CsKWCl6 (F-43m)

This crystal was derived from CsKTeCl6 (F-43m; itself made from Cs2TeCl6 by substitution) by replacing Te by W.

Structure relaxed by PBE in the program ABINIT. Relaxed separately: the machine-learned potential MACE-MPA-0.

Computing times, on virtual CPUs of a shared server
Method | k-points | One run
PBE (ABINIT) | 6×6×6 | 2.5 min on 4 CPUs
rSCAN (VASP) | 6×6×6 | not given
MACE-MPA-0 | n/a | under 1 s on 1 CPU
One run is the wall time to compute the 9-atom cell from scratch, at fixed geometry with those k-points, plus any analysis of its bands, orbitals and charges, which differs between methods.

The density of states is a broadened average over interpolated bands, and can be 20% or more from the value at the Fermi level itself.

The crystal is cubic (F-43m). Its primitive cell in fractional coordinates:
a, b, c = 7.288, 7.288, 7.288 Å; α, β, γ = 60°, 60°, 60°
Cl 0.2318 0.7682 0.2318
Cl 0.7682 0.7682 0.2318
Cl 0.2318 0.2318 0.7682
Cl 0.7682 0.2318 0.7682
Cl 0.2318 0.7682 0.7682
Cl 0.7682 0.2318 0.2318
K 0.75 0.75 0.75
W 0 0 0
Cs 0.25 0.25 0.25

At 0 K, local-orbital rev-vdW-DF2 in the program CP2K finds no imaginary vibration at the zone centre.

Property | Method and value
Formation energy (eV/atom) | PBE gives −1.380, MACE-MPA-0 gives −1.520
Volume per atom (Å³) | PBE gives 30.41, MACE-MPA-0 gives 31.13
Bulk modulus (GPa) | MACE-MPA-0 gives 11
Density of states at E_F (states/eV per atom) | PBE gives 1.38
Shear modulus (GPa) | MACE-MPA-0 gives 7
Highest phonon at Γ (cm⁻¹) | MACE-MPA-0 gives 314

It has no band gap in PBE, and the states at the Fermi level are mainly W d. Local-orbital rev-vdW-DF2 in the program CP2K disagrees on the volume per atom, giving 27.42 Å³.